Relaxed structures: ZrVSiGe

Superlattices of ZrVSiGe and HfVSiGe were built with (100) interfaces. Each has n planes of Zr and then n of Hf, and n was varied. Indices refer to the conventional cell of the ordered crystal (Pmm2). Each stands free: its atoms and lattice relaxed, so the two kinds of layer share one in-plane lattice. The two pure crystals are given unstrained, in the same structure.

ZrVSiGe (Pmm2), unstable to distortion according to a learned potential, relaxed in LDA (SIESTA):
{"group": "Pmm2", "cell": {"a": 3.48, "b": 3.901, "c": 4.615}, "sites": [["Ge", "1b", 0, 0.5, 0.5593], ["Si", "1d", 0.5, 0.5, 0.129], ["V", "1c", 0.5, 0, 0.5055], ["Zr", "1a", 0, 0, 0.0092]]}

HfZrV2Si2Ge2 (Pmm2), 1 + 1 superlattice, relaxed in LDA (SIESTA):
{"group": "Pmm2", "cell": {"a": 3.939, "b": 6.768, "c": 4.665}, "sites": [["Ge", "1c", 0.5, 0, 0.4243], ["Ge", "1d", 0.5, 0.5, 0.4378], ["Hf", "1a", 0, 0, 0.9965], ["Si", "2h", 0.5, 0.2468, 0.8651], ["V", "2g", 0, 0.247, 0.5034], ["Zr", "1b", 0, 0.5, 0.9984]]}

HfZrV2Si2Ge2 (Pmm2), 2 + 2 superlattice, unstable to distortion according to a learned potential, relaxed in PBEsol (VASP):
{"group": "Pmm2", "cell": {"a": 3.989, "b": 13.409, "c": 4.75}, "sites": [["Ge", "2h", 0.5, 0.126, 0.4343], ["Ge", "2h", 0.5, 0.376, 0.4192], ["Hf", "2g", 0, 0.3766, 0.0029], ["Si", "1c", 0.5, 0, 0.8598], ["Si", "1d", 0.5, 0.5, 0.8529], ["Si", "2h", 0.5, 0.2532, 0.8564], ["V", "1a", 0, 0, 0.5109], ["V", "1b", 0, 0.5, 0.5096], ["V", "2g", 0, 0.2526, 0.5104], ["Zr", "2g", 0, 0.1266, 0.0042]]}

HfZrV2Si2Ge2 (Pmm2), 2 + 2 superlattice, unstable to distortion according to a learned potential, relaxed in LDA (SIESTA):
{"group": "Pmm2", "cell": {"a": 3.95, "b": 13.453, "c": 4.685}, "sites": [["Ge", "2h", 0.5, 0.1263, 0.4374], ["Ge", "2h", 0.5, 0.3763, 0.4209], ["Hf", "2g", 0, 0.3767, 0.9987], ["Si", "1c", 0.5, 0, 0.8652], ["Si", "1d", 0.5, 0.5, 0.8593], ["Si", "2h", 0.5, 0.2534, 0.8624], ["V", "1a", 0, 0, 0.5062], ["V", "1b", 0, 0.5, 0.5055], ["V", "2g", 0, 0.2532, 0.5061], ["Zr", "2g", 0, 0.1267, 0.0005]]}

HfVSiGe (Pmm2), unstable to distortion according to a learned potential, relaxed in PBEsol (VASP):
{"group": "Pmm2", "cell": {"a": 3.299, "b": 4.003, "c": 4.768}, "sites": [["Ge", "1b", 0, 0.5, 0.5799], ["Hf", "1a", 0, 0, 0.9924], ["Si", "1d", 0.5, 0.5, 0.1447], ["V", "1c", 0.5, 0, 0.486]]}

HfVSiGe (Pmm2), unstable to distortion according to a learned potential, relaxed in LDA (SIESTA):
{"group": "Pmm2", "cell": {"a": 3.293, "b": 3.974, "c": 4.706}, "sites": [["Ge", "1b", 0, 0.5, 0.5786], ["Hf", "1a", 0, 0, 0.9953], ["Si", "1d", 0.5, 0.5, 0.14], ["V", "1c", 0.5, 0, 0.4891]]}
